Crystal record: Cu4ScInAl2S4Se4 (C2)

Cu4ScInAl2S4Se4 was modelled from Cu2InAlS2Se2 (C2) by replacing 50% of the In by Sc in an ordered pattern.

Method
VASP relaxed the cell in HSE06, with PBE PAW potentials (Al, S, Sc_sv, Cu, Se, In_d), a 500 eV cutoff, Gaussian smearing of 0.02 eV, 25% exact exchange screened at 0.2 1/Å, and energies, forces and stresses corrected to twice the k-points along each axis by r2SCAN's change. A copy was also relaxed with r2SCAN (VASP).

Computing times, on virtual CPUs of a shared Intel Xeon server
Method | k-points | One run
HSE06 (VASP) | 2×2×2 | 9.5 min on 16 CPUs
r2SCAN (VASP) | 4×4×4 | 5.7 min on 16 CPUs
revTPSS (VASP) | 4×4×4 | 7.3 min on 12 CPUs
TM (VASP) | 4×4×4 | 6.2 min on 12 CPUs
One run is the wall time to compute the 16-atom cell from scratch, at fixed geometry with those k-points, plus any analysis of its bands, orbitals and charges, which differs between methods. Semilocal runs correct the energies, forces and stresses of HSE06 (VASP) for a coarse k-mesh, and a single run's time leaves them out.

The formation energy's elemental references include the S8 molecule. The HSE06 k-mesh is coarse, which can put its gap about 0.1 eV off.

Structure
The crystal is monoclinic (C2). Its primitive cell in POSCAR format:
Cu4ScInAl2S4Se4
1.0
0.023 -5.5822 3.9526
0.023 5.5822 3.9526
-7.8163 0 -0.026
Al S Cu Se Sc In
2 4 4 4 1 1
Direct
0.5148 0.9759 0.7543
0.0241 0.4852 0.2457
0.1267 0.3578 0.005
0.6249 0.8554 0.5147
0.1446 0.3751 0.4853
0.6422 0.8733 0.995
0.0034 0.9966 0
0.5034 0.4966 0.5
0.0276 0.4688 0.7445
0.5312 0.9724 0.2555
0.6538 0.3551 0.2647
0.1462 0.853 0.7595
0.147 0.8538 0.2405
0.6449 0.3462 0.7353
0.0059 0.9941 0.5
0.5129 0.4871 0

Properties
Property | Method and value
Band gap (eV) | HSE06 gives 2.19, r2SCAN gives 1.29
Formation energy (eV/atom) | HSE06 gives −0.908, r2SCAN gives −0.890
Volume per atom (Å³) | HSE06 gives 21.56, r2SCAN gives 21.24

In HSE06 the gap is direct in this ordered cell.

Stability
At 0 K, the machine-learned potential PET-OMat-S finds no imaginary vibration in a supercell of 64 atoms.